Relaxed structures: FeIrAl2

Films of FeIrAl2 with (110) faces were cut to different thicknesses. Each has the bulk's composition, and bare surfaces. The in-plane lattice was held at the bulk's, and all atoms relaxed.

FeIrAl2 (Fm-3m), spin-polarized, relaxed in PBEsol (VASP):
{"group": "Fm-3m", "cell": {"a": 5.846}, "sites": [["Al", "8c", 0.25, 0.25, 0.25], ["Fe", "4b", 0, 0, 0.5], ["Ir", "4a", 0, 0, 0]]}

The (110) surface of FeIrAl2 (Fm-3m), 4.1 Å film, spin-polarized, relaxed in PBEsol (VASP):
8
Lattice="4.1337 0 0 0 5.846 0 0 0 15.0669" pbc="T T F"
Al 0 1.473 6.234
Al 0 4.373 6.234
Fe 2.067 0 6.66
Ir 2.067 2.923 6.706
Ir 0 0 8.361
Fe 0 2.923 8.407
Al 2.067 1.45 8.833
Al 2.067 4.396 8.833

The (110) surface of FeIrAl2 (Fm-3m), 6.2 Å film, spin-polarized, relaxed in PBEsol (VASP):
12
Lattice="4.1337 0 0 0 5.846 0 0 0 17.1338" pbc="T T F"
Al 0 1.456 6.384
Al 0 4.39 6.384
Fe 2.067 0 6.495
Ir 2.067 2.923 6.573
Ir 0 0 8.567
Al 2.067 1.455 8.567
Fe 0 2.923 8.567
Al 2.067 4.391 8.567
Fe 2.067 0 10.639
Ir 2.067 2.923 10.561
Al 0 1.456 10.749
Al 0 4.39 10.749

The (110) surface of FeIrAl2 (Fm-3m), 8.3 Å film, spin-polarized, relaxed in PBEsol (VASP):
16
Lattice="4.1337 0 0 0 5.846 0 0 0 19.2007" pbc="T T F"
Al 0 1.5 6.381
Al 0 4.346 6.381
Fe 2.067 0 6.56
Ir 2.067 2.923 6.573
Ir 0 0 8.499
Al 2.067 1.498 8.62
Fe 0 2.923 8.577
Al 2.067 4.348 8.62
Fe 2.067 0 10.624
Al 0 1.425 10.58
Al 0 4.421 10.58
Ir 2.067 2.923 10.701
Ir 0 0 12.628
Fe 0 2.923 12.641
Al 2.067 1.423 12.82
Al 2.067 4.423 12.82
